Ta3NbSe8 (R3m)

This crystal was built from TaSe2 (R3m) by replacing 25% of the Ta by Nb in an ordered pattern.

The geometry is from r2SCAN+D3(BJ) (VASP, 450 eV cutoff) under symmetry constraints. Single-point runs followed with TM (VASP). Values from rev-vdW-DF2 (VASP) follow a separate relaxation.

Computing times, on virtual CPUs of a shared Intel Xeon server
Method | k-points | One run
r2SCAN+D3(BJ) (VASP) | 7×7×7 | not given
r2SCAN+D3(BJ) (GPAW) | 7×7×7 | 7.4 min on 8 CPUs
rev-vdW-DF2 (VASP) | 7×7×7 | not given
TM (VASP) | 7×7×7 | not given
One run is the wall time to compute the 12-atom cell from scratch, at fixed geometry with those k-points, plus any analysis of its bands, orbitals and charges, which differs between methods.

TM is Tao and Mo's meta-GGA, which comes from an expansion of the density matrix. The density of states is a broadened average over interpolated bands, and can be 20% or more from the value at the Fermi level itself.

Volume per atom (Å³): r2SCAN+D3(BJ) gives 22.14, rev-vdW-DF2 gives 21.98
Density of states within 0.4 eV of E_F (states/eV per atom): r2SCAN+D3(BJ) gives 0.58, rev-vdW-DF2 gives 0.67, TM gives 0.63

It has no band gap in r2SCAN+D3(BJ), and the states at the Fermi level are mainly Ta d and Nb d.

Its r2SCAN+D3(BJ) energy of mixing from TaSe2 and NbSe2 in the R3m structure is −6 meV/atom.

{"space_group": "R3m (No. 160, hexagonal axes)", "abc_angstrom": [6.913, 6.913, 19.262], "angles": [90, 90, 120], "sites": [["Se", "3a", 0, 0, 0.2508], ["Se", "9b", 0.5008, 0.0017, 0.2462], ["Se", "9b", 0.3314, 0.1657, 0.0873], ["Se", "3a", 0, 0, 0.4161], ["Nb", "3a", 0, 0, 0.9999], ["Ta", "9b", 0.1744, 0.3488, 0.3333]]}